Relaxed structures: TiVO4

Superlattices of TiVO4 and WVO4 were built with (001) interfaces. Each has n planes of Ti and then n of W, and n was varied. Indices refer to the conventional cell of the ordered crystal (Pnc2). Each stands free: its atoms and lattice relaxed, so the two kinds of layer share one in-plane lattice. The two pure crystals are given unstrained, in the same structure.

TiWV2O8 (P2), 1 + 1 superlattice, spin-polarized, relaxed in PBEsol (VASP):
{"group": "P2", "cell": {"a": 4.523, "b": 5.515, "c": 4.929, "beta": 90.45}, "sites": [["O", "2e", 0.2329, 0.8756, 0.3379], ["O", "2e", 0.2339, 0.1302, 0.8375], ["O", "2e", 0.2685, 0.6256, 0.8364], ["O", "2e", 0.2706, 0.3721, 0.3288], ["Ti", "1a", 0, 0.8486, 0], ["V", "1b", 0, 0.1348, 0.5], ["V", "1d", 0.5, 0.6558, 0.5], ["W", "1c", 0.5, 0.3539, 0]]}

TiWV2O8 (P2), 2 + 2 superlattice, spin-polarized, relaxed in r2SCAN (VASP):
{"group": "P2", "cell": {"a": 4.547, "b": 11.081, "c": 5.008, "beta": 90.18}, "sites": [["O", "2e", 0.2209, 0.4416, 0.3226], ["O", "2e", 0.2259, 0.9393, 0.3291], ["O", "2e", 0.233, 0.0599, 0.8356], ["O", "2e", 0.2365, 0.5625, 0.849], ["O", "2e", 0.2622, 0.3138, 0.841], ["O", "2e", 0.2643, 0.8088, 0.8425], ["O", "2e", 0.2748, 0.1911, 0.3279], ["O", "2e", 0.2789, 0.688, 0.3258], ["Ti", "1a", 0, 0.9296, 0], ["Ti", "1c", 0.5, 0.159, 0], ["V", "1b", 0, 0.0752, 0.5], ["V", "1b", 0, 0.5782, 0.5], ["V", "1d", 0.5, 0.316, 0.5], ["V", "1d", 0.5, 0.835, 0.5], ["W", "1a", 0, 0.416, 0], ["W", "1c", 0.5, 0.6815, 0]]}

TiWV2O8 (P2), 2 + 2 superlattice, spin-polarized, relaxed in PBEsol (VASP):
{"group": "P2", "cell": {"a": 4.514, "b": 11.038, "c": 4.933, "beta": 90.03}, "sites": [["O", "2e", 0.231, 0.5638, 0.6693], ["O", "2e", 0.2316, 0.9367, 0.169], ["O", "2e", 0.2327, 0.0621, 0.6644], ["O", "2e", 0.2355, 0.4372, 0.1562], ["O", "2e", 0.2643, 0.1881, 0.1647], ["O", "2e", 0.2662, 0.6854, 0.1649], ["O", "2e", 0.2676, 0.8119, 0.6644], ["O", "2e", 0.2712, 0.3142, 0.6699], ["Ti", "1a", 0, 0.066, 0], ["Ti", "1c", 0.5, 0.8339, 0], ["V", "1b", 0, 0.4281, 0.5], ["V", "1b", 0, 0.9264, 0.5], ["V", "1d", 0.5, 0.1679, 0.5], ["V", "1d", 0.5, 0.6857, 0.5], ["W", "1a", 0, 0.578, 0], ["W", "1c", 0.5, 0.3153, 0]]}

WVO4 (Pnc2), spin-polarized, relaxed in r2SCAN (VASP):
{"group": "Pnc2", "cell": {"a": 5.053, "b": 4.562, "c": 5.622}, "sites": [["O", "4c", 0.1553, 0.2415, 0.8778], ["O", "4c", 0.3219, 0.7246, 0.6273], ["V", "2b", 0.5, 0, 0.8524], ["W", "2a", 0, 0, 0.1373]]}
